Relaxed structures: MoFe3

One point defect at a time was put into MoFe3: Mo-on-Fe antisite; Mo vacancy. The perfect cell has 24 atoms. Its lattice was held, and the atoms relaxed.

A neutral Mo-on-Fe antisite in MoFe3 (P63/mmc), 24-atom cell, spin-polarized, relaxed in PBEsol (VASP):
24
Lattice="5.051 0 4.048 -2.5255 4.3743 4.048 -2.5255 -4.3743 4.048" pbc="T T T"
Fe -0.016 -1.403 3.032
Fe 1.239 0.713 3.043
Fe -1.233 0.707 3.062
Mo 0.096 -2.909 5.035
Fe 3.813 -0.75 5.035
Fe 1.196 -0.701 5.047
Fe -0.001 1.391 5.05
Mo -2.525 -2.961 5.06
Fe -1.223 -0.711 5.07
Mo -2.525 1.456 5.06
Mo 2.43 1.465 5.085
Fe -1.287 3.624 5.084
Mo 2.515 -1.406 6.935
Fe 1.286 -3.662 7.077
Fe 0 -1.418 7.084
Fe -3.818 0.707 7.058
Fe -1.211 0.702 7.061
Fe 1.211 0.702 7.106
Mo 0 2.914 7.084
Fe 2.541 2.972 7.088
Mo -2.515 -1.406 7.233
Fe -1.196 -0.701 9.121
Fe 1.223 -0.711 9.098
Fe 0.001 1.391 9.118

A neutral Mo vacancy in MoFe3 (P63/mmc), 24-atom cell, spin-polarized, relaxed in PBEsol (VASP):
{"group": "R32", "cell": {"a": 8.749, "c": 12.144}, "sites": [["Fe", "9d", 0, 0.5084, 0], ["Fe", "9e", 0, 0.8263, 0.5], ["Fe", "18f", 0.0001, 0.8343, 0.161], ["Fe", "18f", 0.0055, 0.5101, 0.6637], ["Mo", "6c", 0, 0, 0.339], ["Mo", "9e", 0, 0.329, 0.5]]}
